Relaxed structures: MgCd2SeTe2

In MgCd2SeTe2, one Se atom in 6 (next to 2 Cd and 2 Mg) was replaced by S, Sb or I. All runs used one cell of 36 atoms, in which the atoms and the lattice relaxed.

MgCd2SeTe2 (P1), relaxed in r2SCAN:
36
Lattice="-2.0748 4.5173 8.7886 -7.7158 2.2594 -8.7737 -9.7913 -6.7777 0.016" pbc="T T T"
Mg -11.295 0 -7.304
Cd -15.075 -2.26 -5.876
Te -13.427 -0.001 -5.513
Cd -8.636 2.259 -4.367
Se -17.005 -2.26 -4.013
Se -7.214 0 -4.028
Cd -12.365 -4.518 -2.895
Cd -12.365 0 -2.896
Te -10.723 -2.259 -2.474
Te -10.722 2.259 -2.475
Cd -16.145 -2.26 -1.471
Cd -6.354 0 -1.487
Te -4.721 -2.259 -1.072
Te -14.511 -0.001 -1.057
Te -4.72 2.259 -1.073
Mg -9.596 -2.259 0.077
Mg -19.387 -0.001 0.093
Mg -9.596 2.259 0.077
Se -8.317 -4.518 0.371
Se -8.317 0 0.371
Se -8.317 4.518 0.37
Mg -13.37 -0.001 1.485
Mg -3.579 2.259 1.469
Te -11.78 -2.26 1.812
Te -1.989 0 1.796
Te -11.78 2.258 1.812
Cd -7.359 -0.001 2.897
Cd -7.359 4.517 2.897
Te -15.502 -0.001 3.276
Te -5.711 2.258 3.261
Cd -10.711 -2.26 4.423
Cd -10.711 2.258 4.422
Se -9.289 -0.001 4.761
Cd -4.649 2.259 5.878
Te -12.798 -2.26 6.315
Cd -8.429 -0.001 7.302

MgCd2SeTe2 (P1), relaxed in PBEsol:
36
Lattice="-2.0569 4.4855 8.7077 -7.6646 2.244 -8.6968 -9.7227 -6.7311 0.0127" pbc="T T T"
Mg -11.223 0.001 -7.238
Cd -14.975 -2.245 -5.82
Te -13.35 -4.488 -5.457
Te -13.35 -0.001 -5.458
Cd -8.581 2.243 -4.326
Se -16.897 -2.245 -3.981
Se -7.175 0 -3.993
Cd -12.28 -4.487 -2.875
Cd -12.279 0 -2.875
Te -10.66 -2.244 -2.464
Te -10.66 2.243 -2.464
Cd -16.022 -2.245 -1.471
Cd -6.299 -0.001 -1.483
Te -4.689 -2.244 -1.076
Te -14.411 -0.001 -1.064
Te -4.689 2.243 -1.076
Mg -9.516 -2.243 0.07
Mg -19.238 -0.001 0.081
Mg -9.516 2.243 0.069
Se -8.235 -4.487 0.366
Se -8.234 0 0.365
Se -8.234 4.487 0.364
Mg -13.28 -0.001 1.47
Mg -3.558 2.243 1.458
Te -11.69 -2.244 1.796
Te -1.968 0 1.784
Te -11.69 2.242 1.796
Cd -7.31 -0.002 2.876
Cd -7.309 4.485 2.876
Te -5.685 2.242 3.238
Cd -10.639 -2.245 4.383
Cd -10.639 2.242 4.383
Se -9.232 -0.002 4.715
Cd -4.614 2.243 5.821
Te -12.718 -2.245 6.245
Cd -8.357 -0.002 7.226

S substituting for Se (next to 2 Cd and 2 Mg) in MgCd2SeTe2 (P1), 1 in 6, relaxed in r2SCAN:
36
Lattice="-2.0714 4.5062 8.7722 -7.6893 2.254 -8.7541 -9.7614 -6.7611 0.0193" pbc="T T T"
Mg -11.244 0.011 -7.287
Cd -15.045 -2.252 -5.938
Te -13.384 -0.011 -5.506
Cd -8.607 2.257 -4.361
Se -16.939 -2.253 -4.029
Se -7.189 0.001 -4.018
Cd -12.337 -4.5 -2.902
Cd -12.336 -0.009 -2.88
Te -10.689 2.248 -2.468
Te -10.683 -2.26 -2.443
Cd -16.103 -2.256 -1.477
Cd -6.347 0.001 -1.471
Te -4.725 -2.263 -1.055
Te -4.71 2.254 -1.07
Te -14.486 0.008 -1.046
Mg -9.512 -2.346 0.094
Mg -19.274 0.094 0.103
Mg -9.559 2.251 0.08
S -8.288 -4.507 0.373
Se -8.304 -0.029 0.386
Se -8.305 4.535 0.357
Mg -13.314 -0.011 1.477
Mg -3.571 2.253 1.471
Te -11.722 -2.267 1.8
Te -1.959 0.013 1.776
Te -11.739 2.253 1.813
Cd -7.343 -0.003 2.912
Cd -7.344 4.506 2.878
Te -15.461 0.007 3.25
Te -5.695 2.255 3.267
Cd -10.688 -2.257 4.42
Cd -10.684 2.252 4.424
Se -9.268 -0.003 4.784
Cd -4.641 2.254 5.889
Te -12.76 -2.243 6.321
Cd -8.462 -0.001 7.347

S substituting for Se (next to 2 Cd and 2 Mg) in MgCd2SeTe2 (P1), 1 in 6, relaxed in PBEsol:
36
Lattice="-2.0527 4.4751 8.6867 -7.6406 2.2389 -8.674 -9.6943 -6.7155 0.0147" pbc="T T T"
Mg -11.173 0.013 -7.219
Cd -14.945 -2.238 -5.881
Te -13.31 -0.011 -5.45
Cd -8.555 2.242 -4.321
Se -16.835 -2.238 -3.999
Se -7.153 0.001 -3.982
Cd -12.253 -4.47 -2.882
Cd -12.254 -0.008 -2.859
Te -10.63 2.233 -2.458
Te -10.625 -2.244 -2.429
Cd -15.983 -2.242 -1.479
Cd -6.295 0.001 -1.467
Te -4.696 -2.247 -1.058
Te -14.389 0.007 -1.054
Te -4.68 2.238 -1.073
Mg -9.429 -2.333 0.085
Mg -19.124 0.097 0.088
Mg -9.481 2.235 0.071
Se -8.227 4.505 0.347
S -8.2 -4.476 0.368
Se -8.226 -0.029 0.379
Mg -13.224 -0.013 1.46
Mg -3.551 2.238 1.46
Te -11.631 -2.253 1.779
Te -1.936 0.014 1.758
Te -11.652 2.237 1.794
Cd -7.296 -0.004 2.889
Cd -7.297 4.475 2.853
Te -15.367 0.005 3.22
Te -5.671 2.239 3.242
Cd -10.619 -2.243 4.376
Cd -10.615 2.236 4.382
Se -9.214 -0.004 4.735
Cd -4.607 2.239 5.829
Te -12.682 -2.229 6.249
Cd -8.388 -0.001 7.267

Sb substituting for Se (next to 2 Cd and 2 Mg) in MgCd2SeTe2 (P1), 1 in 6, spin-polarized, relaxed in r2SCAN:
36
Lattice="-2.1027 4.5596 8.8622 -7.6471 2.2882 -8.8101 -9.7434 -6.8386 0.0574" pbc="T T T"
Mg -11.267 -0.014 -7.327
Cd -15.112 -2.29 -5.717
Te -13.356 -4.527 -5.451
Te -13.377 -0.027 -5.497
Cd -8.601 2.26 -4.359
Se -7.161 0.003 -4.037
Se -16.997 -2.277 -3.862
Cd -12.302 -0.003 -2.882
Cd -12.255 -4.551 -2.841
Te -10.643 -2.255 -2.455
Te -10.678 2.276 -2.45
Cd -6.267 0.001 -1.508
Cd -16.03 -2.275 -1.362
Te -4.691 -2.301 -1.1
Te -4.661 2.283 -1.066
Te -14.443 0.028 -1.029
Mg -9.561 -2.037 0.128
Mg -9.577 2.286 0.117
Mg -9.554 6.618 0.147
Sb -8.285 -4.544 0.395
Se -8.203 0.117 0.384
Se -8.222 4.457 0.463
Mg -3.528 2.28 1.48
Mg -13.371 0.031 1.554
Te -2.008 -0.04 1.825
Te -11.761 -2.235 1.865
Te -11.763 2.29 1.861
Cd -7.27 0.013 2.913
Cd -7.293 4.557 3.005
Te -5.644 2.285 3.308
Cd -10.698 -2.268 4.486
Cd -10.684 2.297 4.475
Se -9.266 0.01 4.696
Cd -4.628 2.286 5.941
Te -12.743 -2.28 6.435
Cd -8.457 -0.004 7.219

Sb substituting for Se (next to 2 Cd and 2 Mg) in MgCd2SeTe2 (P1), 1 in 6, spin-polarized, relaxed in PBEsol:
36
Lattice="-2.0872 4.5251 8.7779 -7.594 2.2687 -8.726 -9.6747 -6.7844 0.0549" pbc="T T T"
Mg -11.192 -0.02 -7.251
Cd -15.024 -2.272 -5.694
Te -13.287 -4.487 -5.396
Te -13.301 -0.038 -5.44
Cd -8.54 2.247 -4.311
Se -7.121 0 -3.998
Se -16.877 -2.256 -3.831
Cd -12.211 -0.007 -2.862
Cd -12.179 -4.512 -2.822
Te -10.58 -2.245 -2.441
Te -10.614 2.258 -2.438
Cd -6.21 -0.004 -1.502
Cd -15.906 -2.252 -1.358
Te -4.648 -2.283 -1.102
Te -4.634 2.265 -1.069
Te -14.333 0.029 -1.034
Mg -9.49 -2.027 0.132
Mg -9.497 2.267 0.112
Mg -9.48 6.575 0.15
Sb -8.229 -4.507 0.368
Se -8.117 0.113 0.377
Se -8.138 4.425 0.458
Mg -13.287 0.034 1.546
Mg -3.507 2.263 1.467
Te -1.993 -0.04 1.819
Te -11.678 -2.214 1.862
Te -11.669 2.27 1.853
Cd -7.218 0.008 2.891
Cd -7.246 4.521 2.984
Te -5.619 2.267 3.284
Cd -10.607 2.27 4.443
Cd -10.623 -2.246 4.454
Se -9.194 0.008 4.663
Cd -4.589 2.273 5.88
Te -12.667 -2.25 6.365
Cd -8.383 -0.001 7.168

I substituting for Se (next to 2 Cd and 2 Mg) in MgCd2SeTe2 (P1), 1 in 6, relaxed in r2SCAN:
36
Lattice="-2.1048 4.5877 8.8621 -7.762 2.2842 -8.8263 -9.8673 -6.8727 0.0261" pbc="T T T"
Mg -11.371 -0.032 -7.327
Te -13.505 0.046 -5.516
Cd -15.017 -2.3 -5.417
Cd -8.679 2.25 -4.37
Se -7.263 -0.004 -4.057
Se -17.189 -2.315 -3.956
Cd -12.437 0.009 -2.867
Cd -12.472 -4.607 -2.838
Te -10.825 -2.302 -2.551
Te -10.825 2.302 -2.493
Cd -6.413 0.022 -1.524
Cd -16.31 -2.313 -1.424
Te -4.745 -2.238 -1.063
Te -4.785 2.292 -1.053
Te -14.62 -0.054 -1.023
Mg -9.854 -2.04 0.025
Mg -9.709 2.294 0.073
Mg -9.853 6.618 0.059
I -8.369 -4.581 0.394
Se -8.386 0.05 0.352
Se -8.394 4.531 0.427
Mg -13.474 0.027 1.537
Mg -3.62 2.292 1.479
Te -11.924 -2.281 1.845
Te -2.063 -0.009 1.833
Te -11.89 2.292 1.833
Cd -7.414 0.034 2.878
Cd -7.424 4.559 2.972
Te -5.747 2.292 3.292
Te -15.598 -0.049 3.357
Cd -10.743 -2.288 4.456
Cd -10.759 2.323 4.455
Se -9.375 0.017 4.704
Cd -4.692 2.308 5.931
Te -12.908 -2.29 6.328
Cd -8.137 0.008 7.012

I substituting for Se (next to 2 Cd and 2 Mg) in MgCd2SeTe2 (P1), 1 in 6, relaxed in PBEsol:
36
Lattice="-2.0897 4.5529 8.7875 -7.6995 2.2626 -8.7482 -9.7901 -6.8167 0.0255" pbc="T T T"
Mg -11.281 -0.038 -7.257
Te -13.412 0.042 -5.459
Cd -14.923 -2.28 -5.403
Cd -8.62 2.229 -4.324
Se -7.215 -0.007 -4.016
Se -17.065 -2.297 -3.925
Cd -12.381 -4.566 -2.822
Cd -12.344 0.008 -2.844
Te -10.75 -2.286 -2.541
Te -10.745 2.278 -2.475
Cd -6.348 0.019 -1.512
Cd -16.171 -2.288 -1.422
Te -4.704 -2.222 -1.065
Te -4.747 2.277 -1.058
Te -14.503 -0.052 -1.024
Mg -9.766 -2.022 0.021
Mg -9.606 2.275 0.071
Mg -9.765 6.563 0.057
I -8.277 -4.543 0.383
Se -8.283 0.046 0.358
Se -8.292 4.497 0.43
Mg -13.371 0.027 1.528
Mg -3.603 2.272 1.47
Te -11.823 -2.268 1.841
Te -2.04 -0.007 1.828
Te -11.777 2.271 1.825
Cd -7.358 0.033 2.874
Cd -7.37 4.525 2.961
Te -15.493 -0.043 3.335
Te -5.717 2.275 3.28
Cd -10.671 -2.267 4.425
Cd -10.685 2.304 4.425
Se -9.313 0.016 4.673
Cd -4.654 2.286 5.882
Te -12.82 -2.266 6.261
Cd -8.1 0.011 6.977
